Relaxed structures: Sc5Ga2Si

One point defect at a time was put into Sc5Ga2Si: Ga-on-Si antisite; Sc vacancy (11-fold site). The perfect cell has 32 atoms. Its lattice was held, and the atoms relaxed.

Sc5Ga2Si (Fmmm), relaxed in r2SCAN+D3(BJ)-ATM:
{"group": "Fmmm", "cell": {"a": 10.12, "b": 10.12, "c": 12.494}, "sites": [["Ga", "8g", 0.1288, 0, 0], ["Ga", "8h", 0, 0.1289, 0.5], ["Sc", "8e", 0.25, 0.25, 0], ["Sc", "16m", 0, 0.1649, 0.1497], ["Sc", "16n", 0.1649, 0, 0.3503], ["Si", "8f", 0.25, 0.25, 0.25]]}

A neutral Ga-on-Si antisite in Sc5Ga2Si (Fmmm), 32-atom cell, relaxed in r2SCAN:
{"group": "C222", "cell": {"a": 10.165, "b": 12.554, "c": 10.165}, "sites": [["Ga", "2b", 0, 0.5, 0], ["Ga", "4k", 0.25, 0.25, 0.6213], ["Ga", "4k", 0.25, 0.25, 0.8785], ["Ga", "8l", 0.1212, 0.2501, 0.2507], ["Sc", "4g", 0, 0.252, 0], ["Sc", "4h", 0, 0.251, 0.5], ["Sc", "8l", 0.0841, 0.101, 0.7496], ["Sc", "8l", 0.0858, 0.3996, 0.7492], ["Sc", "8l", 0.2487, 0.1009, 0.0859], ["Sc", "8l", 0.2492, 0.1005, 0.4159], ["Si", "2a", 0, 0, 0], ["Si", "2c", 0, 0.5, 0.5], ["Si", "2d", 0, 0, 0.5]]}

A neutral Ga-on-Si antisite in Sc5Ga2Si (Fmmm), 32-atom cell, relaxed in PBEsol (doubtful: it relaxed to a cell whose proportions differ from the given one's by over 8%):
{"group": "C222", "cell": {"a": 10.097, "b": 12.344, "c": 10.097}, "sites": [["Ga", "2b", 0, 0.5, 0], ["Ga", "4k", 0.25, 0.25, 0.6209], ["Ga", "4k", 0.25, 0.25, 0.879], ["Ga", "8l", 0.1209, 0.25, 0.2506], ["Sc", "4g", 0, 0.2506, 0], ["Sc", "4h", 0, 0.2502, 0.5], ["Sc", "8l", 0.0844, 0.1, 0.7496], ["Sc", "8l", 0.0855, 0.4002, 0.7487], ["Sc", "8l", 0.2487, 0.1, 0.0861], ["Sc", "8l", 0.2497, 0.0996, 0.4159], ["Si", "2a", 0, 0, 0], ["Si", "2c", 0, 0.5, 0.5], ["Si", "2d", 0, 0, 0.5]]}

A neutral Ga-on-Si antisite in Sc5Ga2Si (Fmmm), 32-atom cell, relaxed in r2SCAN+D3(BJ)-ATM:
{"group": "C222", "cell": {"a": 10.12, "b": 12.494, "c": 10.12}, "sites": [["Ga", "2b", 0, 0.5, 0], ["Ga", "4k", 0.25, 0.25, 0.6214], ["Ga", "4k", 0.25, 0.25, 0.8784], ["Ga", "8l", 0.1214, 0.25, 0.2507], ["Sc", "4g", 0, 0.252, 0], ["Sc", "4h", 0, 0.2509, 0.5], ["Sc", "8l", 0.0842, 0.1006, 0.7496], ["Sc", "8l", 0.0858, 0.4, 0.7492], ["Sc", "8l", 0.2488, 0.1005, 0.086], ["Sc", "8l", 0.2493, 0.1002, 0.4159], ["Si", "2a", 0, 0, 0], ["Si", "2c", 0, 0.5, 0.5], ["Si", "2d", 0, 0, 0.5]]}

A neutral Sc vacancy (11-fold site) in Sc5Ga2Si (Fmmm), 32-atom cell, relaxed in r2SCAN:
31
Lattice="-3.5938 3.5938 6.2768 3.5938 -3.5938 6.2768 7.1876 7.1876 0" pbc="T T T"
Sc 3.479 3.663 0.251
Sc 2.444 1.114 1.845
Sc 4.909 6.038 1.881
Si 0.037 0.011 3.115
Si 3.705 3.496 3.188
Sc 2.294 5.888 4.068
Sc 2.446 -1.148 4.38
Sc 1.333 2.378 4.431
Sc 5.964 4.701 4.437
Sc 4.756 8.35 4.358
Sc 4.799 1.206 4.454
Sc 0 0.008 6.214
Ga -0.912 2.682 6.171
Ga 8.128 4.534 6.238
Ga 0.959 4.553 6.18
Ga 4.452 6.226 6.196
Ga 2.632 8.046 6.196
Ga 4.489 -0.904 6.341
Ga 2.689 0.895 6.341
Ga 6.305 2.711 6.453
Sc 3.663 3.479 6.528
Sc 2.362 -1.232 8.138
Sc 1.114 2.444 8.122
Sc 2.402 5.996 8.142
Sc 4.765 8.359 8.099
Sc 6.038 4.909 8.157
Si 0.011 0.037 9.392
Si 3.496 3.705 9.465
Sc 2.378 1.333 10.708
Sc 4.701 5.964 10.714
Sc 0.008 0 12.491

A neutral Sc vacancy (11-fold site) in Sc5Ga2Si (Fmmm), 32-atom cell, relaxed in PBEsol (doubtful: it relaxed to a cell whose proportions differ from the given one's by over 8%):
31
Lattice="-3.5698 3.5698 6.1722 3.5698 -3.5698 6.1722 7.1397 7.1397 0" pbc="T T T"
Sc 3.461 3.629 0.236
Sc 2.44 1.09 1.817
Sc 4.904 5.959 1.864
Si 0.047 0.001 3.066
Si 3.7 3.474 3.147
Sc 2.254 5.824 3.914
Sc 2.419 -1.151 4.32
Sc 1.338 2.364 4.33
Sc 4.712 8.282 4.261
Sc 4.768 1.199 4.384
Sc 5.953 4.658 4.373
Ga -0.906 2.664 6.031
Sc -0.005 0.01 6.114
Ga 0.964 4.534 6.054
Ga 4.411 6.176 6.063
Ga 2.606 7.981 6.063
Ga 4.466 -0.902 6.249
Ga 2.668 0.897 6.249
Ga 8.079 4.509 6.192
Ga 6.247 2.678 6.411
Sc 3.629 3.461 6.408
Sc 2.371 -1.198 8.044
Sc 1.09 2.44 7.99
Sc 5.959 4.904 8.036
Sc 2.388 5.958 8.014
Sc 4.736 8.306 7.961
Si 0.001 0.047 9.239
Si 3.474 3.7 9.32
Sc 2.364 1.338 10.502
Sc 4.658 5.953 10.545
Sc 0.01 -0.005 12.286

A neutral Sc vacancy (11-fold site) in Sc5Ga2Si (Fmmm), 32-atom cell, relaxed in r2SCAN+D3(BJ)-ATM:
31
Lattice="-3.578 3.578 6.2469 3.578 -3.578 6.2469 7.1561 7.1561 0" pbc="T T T"
Sc 3.462 3.646 0.25
Sc 2.436 1.107 1.838
Sc 4.889 6.005 1.876
Si 0.039 0.01 3.101
Si 3.688 3.483 3.173
Sc 2.285 5.863 4.032
Sc 4.731 8.309 4.335
Sc 2.434 -1.144 4.363
Sc 4.777 1.199 4.432
Sc 1.333 2.366 4.403
Sc 5.943 4.68 4.413
Ga -0.907 2.671 6.132
Ga 0.956 4.534 6.143
Sc 0 0.007 6.184
Ga 8.092 4.514 6.217
Ga 4.431 6.198 6.163
Ga 2.62 8.009 6.163
Ga 4.469 -0.9 6.317
Ga 2.678 0.891 6.317
Ga 6.275 2.697 6.431
Sc 3.646 3.462 6.497
Sc 2.355 -1.223 8.11
Sc 1.107 2.436 8.085
Sc 6.005 4.889 8.123
Sc 2.392 5.97 8.106
Sc 4.744 8.322 8.064
Si 0.01 0.039 9.348
Si 3.483 3.688 9.42
Sc 2.366 1.333 10.65
Sc 4.68 5.943 10.66
Sc 0.007 0 12.431
